Relaxed structures: Ta8B15P

A second P atom was put on B sites at different distances from the first, in P-doped TaB2. All runs used one cell of 24 atoms, in which the atoms and the lattice relaxed.

Ta8B15P (P-6m2), relaxed in r2SCAN:
{"group": "P-6m2", "cell": {"a": 6.244, "c": 6.731}, "sites": [["B", "1b", 0, 0, 0.5], ["B", "1e", "2/3", "1/3", 0], ["B", "1f", "2/3", "1/3", 0.5], ["B", "3j", 0.1767, 0.3534, 0], ["B", "3j", 0.5006, 0.0012, 0], ["B", "3k", 0.0009, 0.5004, 0.5], ["B", "3k", 0.1663, 0.3327, 0.5], ["P", "1a", 0, 0, 0], ["Ta", "2h", "1/3", "2/3", 0.2636], ["Ta", "6n", 0.3398, 0.1699, 0.2665]]}

Ta8B15P (P-6m2), relaxed in PBEsol:
{"group": "P-6m2", "cell": {"a": 6.234, "c": 6.668}, "sites": [["B", "1b", 0, 0, 0.5], ["B", "1e", "2/3", "1/3", 0], ["B", "1f", "2/3", "1/3", 0.5], ["B", "3j", 0.177, 0.354, 0], ["B", "3j", 0.5007, 0.0014, 0], ["B", "3k", 0.0008, 0.5004, 0.5], ["B", "3k", 0.1662, 0.3324, 0.5], ["P", "1a", 0, 0, 0], ["Ta", "2h", "1/3", "2/3", 0.2594], ["Ta", "6n", 0.3404, 0.1702, 0.2614]]}

Ta4B7P (Cmmm), close pair, relaxed in r2SCAN:
{"group": "Cmmm", "cell": {"a": 6.282, "b": 10.923, "c": 6.947}, "sites": [["B", "4i", 0, 0.0827, 0], ["B", "4i", 0, 0.4164, 0], ["B", "4j", 0, 0.0821, 0.5], ["B", "8p", 0.248, 0.3337, 0], ["B", "8q", 0.2306, 0.1718, 0.5], ["P", "4j", 0, 0.4047, 0.5], ["Ta", "8n", 0, 0.2455, 0.2203], ["Ta", "8o", 0.2451, 0, 0.2193]]}

Ta4B7P (Cmmm), close pair, relaxed in PBEsol:
{"group": "Cmmm", "cell": {"a": 6.279, "b": 10.923, "c": 6.829}, "sites": [["B", "4i", 0, 0.0827, 0], ["B", "4i", 0, 0.4164, 0], ["B", "4j", 0, 0.0821, 0.5], ["B", "8p", 0.2484, 0.3338, 0], ["B", "8q", 0.2296, 0.1721, 0.5], ["P", "4j", 0, 0.4043, 0.5], ["Ta", "8n", 0, 0.2455, 0.2256], ["Ta", "8o", 0.2446, 0, 0.2256]]}

Ta4B7P (Pmm2), middle pair, relaxed in r2SCAN:
{"group": "Pmm2", "cell": {"a": 3.129, "b": 7.008, "c": 5.441}, "sites": [["B", "1a", 0, 0, 0.3154], ["B", "1b", 0, 0.5, 0.331], ["B", "1b", 0, 0.5, 0.6663], ["B", "1c", 0.5, 0, 0.1742], ["B", "1c", 0.5, 0, 0.8595], ["B", "1d", 0.5, 0.5, 0.1634], ["B", "1d", 0.5, 0.5, 0.832], ["P", "1a", 0, 0, 0.6654], ["Ta", "2g", 0, 0.2774, 0.0038], ["Ta", "2h", 0.5, 0.2862, 0.4926]]}

Ta4B7P (Pmm2), middle pair, relaxed in PBEsol:
{"group": "Pmm2", "cell": {"a": 3.122, "b": 6.874, "c": 5.456}, "sites": [["B", "1a", 0, 0, 0.3157], ["B", "1b", 0, 0.5, 0.3302], ["B", "1b", 0, 0.5, 0.6661], ["B", "1c", 0.5, 0, 0.1753], ["B", "1c", 0.5, 0, 0.8624], ["B", "1d", 0.5, 0.5, 0.1632], ["B", "1d", 0.5, 0.5, 0.8315], ["P", "1a", 0, 0, 0.6656], ["Ta", "2g", 0, 0.2711, 0.0039], ["Ta", "2h", 0.5, 0.28, 0.4911]]}

Ta4B7P (P6/mmm), far pair, relaxed in r2SCAN:
{"group": "P6/mmm", "cell": {"a": 6.259, "c": 7.062}, "sites": [["B", "2d", "1/3", "2/3", 0.5], ["B", "6l", 0.1582, 0.3163, 0], ["B", "6m", 0.1657, 0.3314, 0.5], ["P", "2c", "1/3", "2/3", 0], ["Ta", "2e", 0, 0, 0.2704], ["Ta", "6i", 0, 0.5, 0.2877]]}

Ta4B7P (P6/mmm), far pair, relaxed in PBEsol:
{"group": "P6/mmm", "cell": {"a": 6.258, "c": 6.933}, "sites": [["B", "2d", "1/3", "2/3", 0.5], ["B", "6l", 0.1581, 0.3162, 0], ["B", "6m", 0.1658, 0.3315, 0.5], ["P", "2c", "1/3", "2/3", 0], ["Ta", "2e", 0, 0, 0.2665], ["Ta", "6i", 0, 0.5, 0.2822]]}
